Relaxed structures: TiNb3Li4

Biaxial strain was applied to TiNb3Li4 in the (111) plane. Positive strain is tensile. The atoms and the rest of the lattice relaxed, so that the only stress is the imposed one.

TiNb3Li4 (Im-3m), -1% biaxial strain in the (111) plane, relaxed in PBEsol:
{"group": "R-3m", "cell": {"a": 8.666, "c": 5.398}, "sites": [["Li", "3b", 0, 0, 0.5], ["Li", "9d", 0, 0.5, 0.5], ["Nb", "9e", 0, 0.5, 0], ["Ti", "3a", 0, 0, 0]]}

TiNb3Li4 (Im-3m), -2% biaxial strain in the (111) plane, relaxed in PBEsol:
{"group": "R-3m", "cell": {"a": 8.579, "c": 5.442}, "sites": [["Li", "3b", 0, 0, 0.5], ["Li", "9d", 0, 0.5, 0.5], ["Nb", "9e", 0, 0.5, 0], ["Ti", "3a", 0, 0, 0]]}

TiNb3Li4 (Im-3m), -3% biaxial strain in the (111) plane, relaxed in PBEsol:
{"group": "R-3m", "cell": {"a": 8.491, "c": 5.492}, "sites": [["Li", "3b", 0, 0, 0.5], ["Li", "9d", 0, 0.5, 0.5], ["Nb", "9e", 0, 0.5, 0], ["Ti", "3a", 0, 0, 0]]}

TiNb3Li4 (Im-3m), -3% biaxial strain in the (111) plane, other dimensions held, relaxed in PBEsol:
{"group": "R-3m", "cell": {"a": 8.491, "c": 5.36}, "sites": [["Li", "3b", 0, 0, 0.5], ["Li", "9d", 0, 0.5, 0.5], ["Nb", "9e", 0, 0.5, 0], ["Ti", "3a", 0, 0, 0]]}
